Crystal record: Ca2CrVO6 (C2/m)

This crystal was derived from Ca2CrTaO6 (C2/m) by replacing Ta by V.

How was it computed?
Structure relaxed by r2SCAN in the program VASP. Also run on that structure: the hybrid HSE06 (VASP). Relaxed separately: PBEsol (GPAW).

Computing times, on virtual CPUs of a shared Intel Xeon server
Method | k-points | One run
r2SCAN (VASP) | 6×6×6 | not given
PBEsol (GPAW) | 6×6×6 | 4.4 min on 8 CPUs
HSE06 (VASP) | 3×3×3 | not given
PBEsol+DMFT (w2dynamics) | 8×8×8 | not given
One run is the wall time to compute the 10-atom cell from scratch, at fixed geometry with those k-points, plus any analysis of its bands, orbitals and charges, which differs between methods. DMFT's k-points and times are for primitive cells, which can have fewer atoms, and one run covers its bands and all the iterations of its loop.

The spins were started parallel, and another order may lie lower.

What does the calculation predict?
Method | Band gap (eV) | Formation energy (eV/atom) | Spin moment per atom (μB) | Volume per atom (Å³)
r2SCAN | 0.55 | −2.931 | 0.30 | 10.70
HSE06 | 1.87 | n/a | 0.30 | n/a
PBEsol | 0.00 | −2.654 | 0.28 | 10.51

In r2SCAN the valence edge is mainly Cr d and O p; the conduction edge is mainly V d. Dynamical mean-field theory (PBEsol+DMFT in w2dynamics; U = 5.7 eV and J = 0.7 eV on Cr d; U = 5.8 eV and J = 0.64 eV on V d; a static U of 8 eV on O p) describes the paramagnet at 600 K. Such results depend on U and J, and a gap is typically 0.6 eV off. The paramagnet is an insulator, whose states are 69% Cr and V d just below the gap and 85% just above. It has a gap of about 1.6 eV and unscreened d moments of up to 2.8 μB.

What is known of its stability?
At 0 K, the machine-learned potential MACE-MPA-0+D3(BJ) finds it unstable, with imaginary vibration in a supercell of 80 atoms (down to 109i cm⁻¹).

Where are the atoms?
data_Ca2CrVO6
_symmetry_space_group_name_H-M 'C2/m'
_symmetry_Int_Tables_number 12
_cell_length_a 9.199
_cell_length_b 5.326
_cell_length_c 5.368
_cell_angle_alpha 90
_cell_angle_beta 125.52
_cell_angle_gamma 90
loop_
_atom_site_label
_atom_site_fract_x
_atom_site_fract_y
_atom_site_fract_z
O1 0.256 0 0.1814
O2 0.0402 0.2542 0.2962
Ca1 0.2501 0 0.7415
Cr1 0 0 0
V1 0 0.5 0.5

Ca has 5 O at 2.33 to 2.44 Å; V has 6 O at 1.87 to 1.88 Å; Cr has 6 O at 1.95 to 1.96 Å.